Relaxed structures: Ti2NbAlC2

Hydrostatic pressure was applied to Ti2NbAlC2. The atoms and the lattice relaxed at each pressure.

Ti2NbAlC2 (P3m1), at 3 GPa, relaxed in PBE:
{"group": "P3m1", "cell": {"a": 3.091, "c": 18.586}, "sites": [["Al", "1a", 0, 0, 0.2494], ["Al", "1a", 0, 0, 0.7488], ["C", "1b", "1/3", "2/3", 0.0722], ["C", "1b", "1/3", "2/3", 0.4345], ["C", "1c", "2/3", "1/3", 0.5713], ["C", "1c", "2/3", "1/3", 0.9262], ["Nb", "1a", 0, 0, 0.9994], ["Nb", "1c", "2/3", "1/3", 0.3701], ["Ti", "1a", 0, 0, 0.5011], ["Ti", "1b", "1/3", "2/3", 0.6282], ["Ti", "1b", "1/3", "2/3", 0.8687], ["Ti", "1c", "2/3", "1/3", 0.13]]}

Ti2NbAlC2 (P3m1), at 6 GPa, relaxed in PBE:
{"group": "P3m1", "cell": {"a": 3.076, "c": 18.475}, "sites": [["Al", "1a", 0, 0, 0.2492], ["Al", "1a", 0, 0, 0.7487], ["C", "1b", "1/3", "2/3", 0.0725], ["C", "1b", "1/3", "2/3", 0.4345], ["C", "1c", "2/3", "1/3", 0.5716], ["C", "1c", "2/3", "1/3", 0.9258], ["Nb", "1a", 0, 0, 0.9993], ["Nb", "1c", "2/3", "1/3", 0.3696], ["Ti", "1a", 0, 0, 0.5013], ["Ti", "1b", "1/3", "2/3", 0.6289], ["Ti", "1b", "1/3", "2/3", 0.868], ["Ti", "1c", "2/3", "1/3", 0.1306]]}

Ti2NbAlC2 (P3m1), at 9 GPa, relaxed in PBE:
{"group": "P3m1", "cell": {"a": 3.061, "c": 18.372}, "sites": [["Al", "1a", 0, 0, 0.2491], ["Al", "1a", 0, 0, 0.7486], ["C", "1b", "1/3", "2/3", 0.0727], ["C", "1b", "1/3", "2/3", 0.4346], ["C", "1c", "2/3", "1/3", 0.5718], ["C", "1c", "2/3", "1/3", 0.9254], ["Nb", "1a", 0, 0, 0.9992], ["Nb", "1c", "2/3", "1/3", 0.3692], ["Ti", "1a", 0, 0, 0.5015], ["Ti", "1b", "1/3", "2/3", 0.6295], ["Ti", "1b", "1/3", "2/3", 0.8673], ["Ti", "1c", "2/3", "1/3", 0.1311]]}

Ti2NbAlC2 (P3m1), at 12 GPa, relaxed in PBE:
{"group": "P3m1", "cell": {"a": 3.048, "c": 18.277}, "sites": [["Al", "1a", 0, 0, 0.249], ["Al", "1a", 0, 0, 0.7486], ["C", "1b", "1/3", "2/3", 0.0728], ["C", "1b", "1/3", "2/3", 0.4346], ["C", "1c", "2/3", "1/3", 0.5721], ["C", "1c", "2/3", "1/3", 0.9251], ["Nb", "1a", 0, 0, 0.9991], ["Nb", "1c", "2/3", "1/3", 0.3688], ["Ti", "1a", 0, 0, 0.5016], ["Ti", "1b", "1/3", "2/3", 0.6301], ["Ti", "1b", "1/3", "2/3", 0.8666], ["Ti", "1c", "2/3", "1/3", 0.1316]]}
